Computed properties of HfTiIr (Imma)

This crystal was derived from ZrTiIr (Imma) by replacing Zr by Hf.

How was it computed?
VASP relaxed the cell in r2SCAN, with PBE PAW potentials (Ti_sv, Hf_pv, Ir), a 450 eV cutoff, Gaussian smearing of 0.1 eV. A copy was also relaxed with PBEsol (Quantum ESPRESSO), the machine-learned potential PET-OMat-S and GAM (VASP).

Computing times, on virtual CPUs of a shared Intel Xeon server
Method | k-points | One run
r2SCAN (VASP) | 10×10×10 | not given
PBEsol (Quantum ESPRESSO) | 10×10×10 | 3.7 min on 8 CPUs
GAM (VASP) | 10×10×10 | not given
PET-OMat-S | n/a | under 1 s on 1 CPU
PBEsol+DMFT (w2dynamics) | 8×8×8 | not given
One run is the wall time to compute the 6-atom cell from scratch, at fixed geometry with those k-points, plus any analysis of its bands, orbitals and charges, which differs between methods. DMFT's k-points and times are for primitive cells, which can have fewer atoms, and one run covers its bands and all the iterations of its loop.

GAM is a nonseparable gradient functional of the Minnesota family, made for molecules, including those with transition metals. The density of states is a broadened average over interpolated bands, and can be 20% or more from the value at the Fermi level itself.

What does the calculation predict?
Formation energy (eV/atom): r2SCAN gives −0.860, PBEsol gives −0.778, PET-OMat-S gives −0.771, GAM gives −0.651
Volume per atom (Å³): r2SCAN gives 17.15, PBEsol gives 16.78, PET-OMat-S gives 17.40, GAM gives 17.29
Bulk modulus (GPa): PET-OMat-S gives 174
Density of states within 0.4 eV of E_F (states/eV per atom): r2SCAN gives 0.67, PBEsol gives 0.75, GAM gives 0.77

It has no band gap in r2SCAN, and the states at the Fermi level are mainly Ti d and Hf d. Dynamical mean-field theory (PBEsol+DMFT in w2dynamics; U = 3.7 eV and J = 0.57 eV on Ti d) describes the paramagnet at 600 K. Such results depend on U and J. The paramagnet is a Fermi liquid. It has a mass enhancement of 1.1 and no large unscreened d moment.

What is known of its stability?
At 0 K, PET-OMat-S finds no imaginary vibration in a supercell of 48 atoms.

Where are the atoms?
The crystal is orthorhombic (Imma). Its primitive cell in fractional coordinates:
a, b, c = 5.205, 5.205, 5.205 Å; α, β, γ = 118.67°, 116.64°, 94.13°
Ti 0.5 0.5 0.5
Ti 0.5 0 0
Hf 0.8817 0.6317 0.25
Hf 0.1183 0.3683 0.75
Ir 0 0 0
Ir 0.5 0 0.5